Relaxed structures: Sc4Ag2InAl

One point defect at a time was put into Sc4Ag2InAl: Ag-on-Sc antisite (next to 4 Ag, 3 Al, 1 In and 6 Sc); Sc vacancy (next to 4 Ag, 1 Al, 3 In and 6 Sc); In-on-Ag antisite. The perfect cell has 32 atoms. Its lattice was held, and the atoms relaxed.

A neutral Ag-on-Sc antisite (next to 4 Ag, 3 Al, 1 In and 6 Sc) in Sc4Ag2InAl (R-3m), 32-atom cell, relaxed in r2SCAN:
32
Lattice="4.8819 -8.4556 0 4.8819 8.4556 0 0 5.6371 7.9918" pbc="T T T"
In 7.256 4.277 0.047
In 4.89 8.361 0.029
In 2.501 4.279 0.054
Sc 4.878 -5.651 0.959
Sc 2.523 -1.362 1.124
Sc 7.248 -1.358 1.118
Sc 4.88 2.735 1.101
Ag 4.883 5.639 1.803
Ag 4.89 -2.953 2.057
Ag 2.352 1.47 2.082
Ag 7.398 1.47 2.091
Ag 4.875 -0.022 2.848
Sc 2.498 4.257 3.099
Sc 7.27 4.259 3.094
Sc 4.879 8.401 3.079
Al 4.883 -5.634 3.894
Al 2.556 -1.331 4.023
Al 7.2 -1.33 4.015
Al 4.888 2.654 3.995
Sc 4.878 5.625 4.857
Sc 4.88 -2.834 4.95
Sc 2.425 1.426 4.964
Sc 7.346 1.422 4.97
Ag 4.883 0.003 5.697
Ag 4.896 8.357 6.018
Ag 2.489 4.28 6.066
Ag 7.261 4.277 6.054
Sc 4.879 11.262 6.826
Sc 4.88 2.757 6.931
Sc 2.387 7.09 6.946
Sc 7.385 7.083 6.953
In 4.883 5.64 7.891

A neutral Ag-on-Sc antisite (next to 4 Ag, 3 Al, 1 In and 6 Sc) in Sc4Ag2InAl (R-3m), 32-atom cell, relaxed in PBEsol:
32
Lattice="4.836 -8.3762 0 4.836 8.3762 0 0 5.5842 7.9163" pbc="T T T"
In 4.849 8.272 0.04
In 2.486 4.248 0.064
In 7.175 4.238 0.057
Sc 4.833 -5.596 0.928
Sc 2.508 -1.348 1.119
Sc 7.173 -1.337 1.113
Sc 4.831 2.698 1.096
Ag 4.837 5.584 1.756
Ag 4.849 -2.936 2.039
Ag 2.311 1.46 2.061
Ag 7.345 1.469 2.069
Ag 4.831 -0.017 2.796
Sc 2.482 4.22 3.077
Sc 7.196 4.225 3.072
Sc 4.831 8.312 3.059
Al 4.837 -5.583 3.825
Al 2.551 -1.304 3.988
Al 7.11 -1.309 3.981
Al 4.845 2.607 3.962
Sc 4.833 5.573 4.794
Sc 4.832 -2.82 4.912
Sc 2.393 1.42 4.925
Sc 7.287 1.412 4.93
Ag 4.837 0.001 5.635
Ag 7.175 4.237 6.019
Ag 2.479 4.253 6.029
Ag 4.856 8.264 5.986
Sc 4.833 11.158 6.74
Sc 4.83 2.719 6.87
Sc 2.356 7.032 6.884
Sc 7.327 7.018 6.89
In 4.837 5.585 7.789

A neutral Sc vacancy (next to 4 Ag, 1 Al, 3 In and 6 Sc) in Sc4Ag2InAl (R-3m), 32-atom cell, relaxed in r2SCAN:
{"group": "R3m", "cell": {"a": 9.764, "c": 23.975}, "sites": [["Ag", "3a", 0, 0, 0.2401], ["Ag", "3a", 0, 0, 0.7363], ["Ag", "9b", 0.1738, 0.3476, 0.086], ["Ag", "9b", 0.1878, 0.3755, 0.5827], ["Al", "3a", 0, 0, 0.9854], ["Al", "9b", 0.1706, 0.3413, 0.3369], ["In", "3a", 0, 0, 0.4936], ["In", "9b", 0.0019, 0.501, 0.5053], ["Sc", "3a", 0, 0, 0.1183], ["Sc", "3a", 0, 0, 0.3695], ["Sc", "3a", 0, 0, 0.6216], ["Sc", "9b", 0.1704, 0.3408, 0.2134], ["Sc", "9b", 0.1711, 0.3421, 0.9629], ["Sc", "9b", 0.1721, 0.3442, 0.7067], ["Sc", "9b", 0.1728, 0.3457, 0.4587]]}

A neutral Sc vacancy (next to 4 Ag, 1 Al, 3 In and 6 Sc) in Sc4Ag2InAl (R-3m), 32-atom cell, relaxed in PBEsol:
{"group": "R3m", "cell": {"a": 9.672, "c": 23.749}, "sites": [["Ag", "3a", 0, 0, 0.2639], ["Ag", "3a", 0, 0, 0.7606], ["Ag", "9b", 0.0149, 0.5074, 0.2469], ["Ag", "9b", 0.0391, 0.5195, 0.7504], ["Al", "3a", 0, 0, 0.0171], ["Al", "9b", 0.0092, 0.5046, 0.9964], ["In", "3a", 0, 0, 0.507], ["In", "9b", 0.1681, 0.3363, 0.8276], ["Sc", "3a", 0, 0, 0.3789], ["Sc", "3a", 0, 0, 0.6308], ["Sc", "3a", 0, 0, 0.8819], ["Sc", "9b", 0.0078, 0.5039, 0.1199], ["Sc", "9b", 0.01, 0.505, 0.3701], ["Sc", "9b", 0.0119, 0.506, 0.6264], ["Sc", "9b", 0.0125, 0.5063, 0.8746]]}

A neutral In-on-Ag antisite in Sc4Ag2InAl (R-3m), 32-atom cell, relaxed in r2SCAN:
{"group": "R3m", "cell": {"a": 9.764, "c": 23.975}, "sites": [["Ag", "3a", 0, 0, 0.7556], ["Ag", "9b", 0.0033, 0.5017, 0.7513], ["Ag", "9b", 0.0052, 0.5026, 0.2464], ["Al", "3a", 0, 0, 0.5017], ["Al", "9b", 0.003, 0.5015, 0.4993], ["In", "3a", 0, 0, 0.0022], ["In", "3a", 0, 0, 0.251], ["In", "9b", 0.0019, 0.5009, 0.9994], ["Sc", "3a", 0, 0, 0.1263], ["Sc", "3a", 0, 0, 0.3805], ["Sc", "3a", 0, 0, 0.6241], ["Sc", "3a", 0, 0, 0.8743], ["Sc", "9b", 0.0011, 0.5005, 0.1263], ["Sc", "9b", 0.0033, 0.5017, 0.377], ["Sc", "9b", 0.0084, 0.5042, 0.6231], ["Sc", "9b", 0.1683, 0.3365, 0.2053]]}

A neutral In-on-Ag antisite in Sc4Ag2InAl (R-3m), 32-atom cell, relaxed in PBEsol:
{"group": "R3m", "cell": {"a": 9.672, "c": 23.749}, "sites": [["Ag", "3a", 0, 0, 0.2455], ["Ag", "9b", 0.1677, 0.3354, 0.582], ["Ag", "9b", 0.1686, 0.3372, 0.0864], ["Al", "3a", 0, 0, 0.4987], ["Al", "9b", 0.1677, 0.3354, 0.8339], ["In", "3a", 0, 0, 0.7493], ["In", "3a", 0, 0, 0.9983], ["In", "9b", 0.1674, 0.3349, 0.3338], ["Sc", "3a", 0, 0, 0.126], ["Sc", "3a", 0, 0, 0.3761], ["Sc", "3a", 0, 0, 0.62], ["Sc", "3a", 0, 0, 0.8741], ["Sc", "9b", 0.0036, 0.5018, 0.1278], ["Sc", "9b", 0.167, 0.334, 0.207], ["Sc", "9b", 0.168, 0.336, 0.9564], ["Sc", "9b", 0.1705, 0.3411, 0.7101]]}
